Relaxed structures: Er2O2Se

Films of Er2O2Se with (11-20) faces were cut to different thicknesses. Each has the bulk's composition, and bare surfaces. The in-plane lattice was held at the bulk's, and all atoms relaxed.

Er2O2Se (P-3m1), spin-polarized, relaxed in PBEsol (our DFT code):
{"group": "P-3m1", "cell": {"a": 3.742, "c": 6.813}, "sites": [["Er", "2d", "1/3", "2/3", 0.2936], ["O", "2d", "1/3", "2/3", 0.6257], ["Se", "1a", 0, 0, 0]]}

Er2O2Se (P-3m1), spin-polarized, relaxed in r2SCAN (our DFT code):
{"group": "P-3m1", "cell": {"a": 3.805, "c": 6.733}, "sites": [["Er", "2d", "1/3", "2/3", 0.2909], ["O", "2d", "1/3", "2/3", 0.6259], ["Se", "1a", 0, 0, 0]]}

Er2O2Se (P-3m1), spin-polarized, relaxed in MS-PBEl (VASP):
{"group": "P-3m1", "cell": {"a": 3.81, "c": 6.839}, "sites": [["Er", "2d", "1/3", "2/3", 0.2931], ["O", "2d", "1/3", "2/3", 0.6262], ["Se", "1a", 0, 0, 0]]}

The (11-20) surface of Er2O2Se (P-3m1), 3.7 Å film, spin-polarized, relaxed in PBEsol (our DFT code):
10
Lattice="6.8134 0 0 0 6.4808 0 0 0 14.8708" pbc="T T F"
Se 0 3.24 6.318
O 2.619 1.045 6.532
O 4.194 5.436 6.532
Er 4.812 1.03 6.727
Er 2.002 5.451 6.727
Er 2.002 2.211 8.144
Er 4.812 4.27 8.144
O 4.194 2.195 8.338
O 2.619 4.285 8.338
Se 0 0 8.553
